Relaxed structures: Ti

Biaxial strain was applied to pure Ti in the (0001) plane. Positive strain is tensile. The atoms and the rest of the lattice relaxed, so that the only stress is the imposed one.

Ti (P63/mmc), -1.5% biaxial strain in the (0001) plane, relaxed in PBEsol (our DFT code):
{"group": "P6_3/mmc", "cell": {"a": 2.858, "c": 4.648}, "sites": [["Ti", "2c", "1/3", "2/3", 0.25]]}

Ti (P63/mmc), -1.5% biaxial strain in the (0001) plane, relaxed in PW91 (VASP):
{"group": "P6_3/mmc", "cell": {"a": 2.886, "c": 4.695}, "sites": [["Ti", "2c", "1/3", "2/3", 0.25]]}

Ti (P63/mmc), -1.5% biaxial strain in the (0001) plane, relaxed in r2SCAN (our DFT code):
{"group": "P6_3/mmc", "cell": {"a": 2.891, "c": 4.69}, "sites": [["Ti", "2c", "1/3", "2/3", 0.25]]}

Ti (P63/mmc), +1.5% biaxial strain in the (0001) plane, relaxed in PBEsol (our DFT code):
{"group": "P6_3/mmc", "cell": {"a": 2.945, "c": 4.532}, "sites": [["Ti", "2c", "1/3", "2/3", 0.25]]}

Ti (P63/mmc), +1.5% biaxial strain in the (0001) plane, relaxed in PW91 (VASP):
{"group": "P6_3/mmc", "cell": {"a": 2.973, "c": 4.58}, "sites": [["Ti", "2c", "1/3", "2/3", 0.25]]}

Ti (P63/mmc), +1.5% biaxial strain in the (0001) plane, relaxed in r2SCAN (our DFT code):
{"group": "P6_3/mmc", "cell": {"a": 2.979, "c": 4.583}, "sites": [["Ti", "2c", "1/3", "2/3", 0.25]]}

Ti (P63/mmc), +3% biaxial strain in the (0001) plane, relaxed in PBEsol (our DFT code):
{"group": "P6_3/mmc", "cell": {"a": 2.988, "c": 4.479}, "sites": [["Ti", "2c", "1/3", "2/3", 0.25]]}

Ti (P63/mmc), +3% biaxial strain in the (0001) plane, relaxed in PW91 (VASP):
{"group": "P6_3/mmc", "cell": {"a": 3.017, "c": 4.525}, "sites": [["Ti", "2c", "1/3", "2/3", 0.25]]}

Ti (P63/mmc), +3% biaxial strain in the (0001) plane, relaxed in r2SCAN (our DFT code):
{"group": "P6_3/mmc", "cell": {"a": 3.023, "c": 4.528}, "sites": [["Ti", "2c", "1/3", "2/3", 0.25]]}

Ti (P63/mmc), +3% biaxial strain in the (0001) plane, other dimensions held, relaxed in PBEsol (our DFT code):
{"group": "P6_3/mmc", "cell": {"a": 2.988, "c": 4.59}, "sites": [["Ti", "2c", "1/3", "2/3", 0.25]]}

Ti (P63/mmc), +3% biaxial strain in the (0001) plane, other dimensions held, relaxed in PW91 (VASP):
{"group": "P6_3/mmc", "cell": {"a": 3.017, "c": 4.637}, "sites": [["Ti", "2c", "1/3", "2/3", 0.25]]}

Ti (P63/mmc), +3% biaxial strain in the (0001) plane, other dimensions held, relaxed in r2SCAN (our DFT code):
{"group": "P6_3/mmc", "cell": {"a": 3.023, "c": 4.637}, "sites": [["Ti", "2c", "1/3", "2/3", 0.25]]}
